Crystal record: ScGa2Y3N6 (Cm)

This crystal was built from ScGa2Al3N6 (Cm; itself made from GaN by substitution) by replacing Al by Y.

How was it computed?
Structure relaxed by PBEsol in a DFT program. Also run on that structure: the hybrid HSEsol. Relaxed separately: the machine-learned potential PET-MAD-S 1.6.

Computing times, on virtual CPUs of a shared Intel Xeon (Granite Rapids) server
Method | k-points | One run
PBEsol | 8×8×3 | 2.8 min on 1 CPU
HSEsol | 4×4×2 | 3.4 min on 2 CPUs
PET-MAD-S 1.6 | n/a | under 1 s on 1 CPU
One run is the wall time to compute the 12-atom cell from scratch, at fixed geometry with those k-points, plus any analysis of its bands, orbitals and charges, which differs between methods.

Where are the atoms?
The crystal is monoclinic (Cm). Its primitive cell in extended XYZ format, in Å:
12
Lattice="0 -3.565 0 -6.0811 1.7825 -0.4072 1.5469 0 -8.0167" pbc="T T T"
N -2.874 -1.783 -6.839
N -2.983 0 -1.185
N -0.293 -1.783 -1.214
N -4.331 -1.783 -3.796
N -1.289 0 -3.821
N 0.216 -1.783 -5.882
Y -0.983 -1.783 -7.958
Y -3.918 0 -7.485
Y -2.197 -1.783 -4.717
Sc -4.444 0 -2.689
Ga -1.097 0 -1.947
Ga 0.416 0 -4.81

Sc has 4 N at 2.10 to 2.21 Å; Ga has 4 N at 1.88 to 2.09 Å.

What does the calculation predict?
Property | Method and value
Band gap (eV) | PBEsol gives 1.74, HSEsol gives 2.79
Formation energy (eV/atom) | PBEsol gives −1.212, PET-MAD-S 1.6 gives −1.366
Volume per atom (Å³) | PBEsol gives 14.67, PET-MAD-S 1.6 gives 14.96
Bulk modulus (GPa) | PET-MAD-S 1.6 gives 133
Harmonic-mean electron mass (m_e) | PBEsol gives 0.289
Harmonic-mean hole mass (m_e) | PBEsol gives 1.10

In PBEsol the gap is direct; the valence edge is mainly N p.

What is known of its stability?
At 0 K, PET-MAD-S 1.6 finds no imaginary vibration in a supercell of 48 atoms.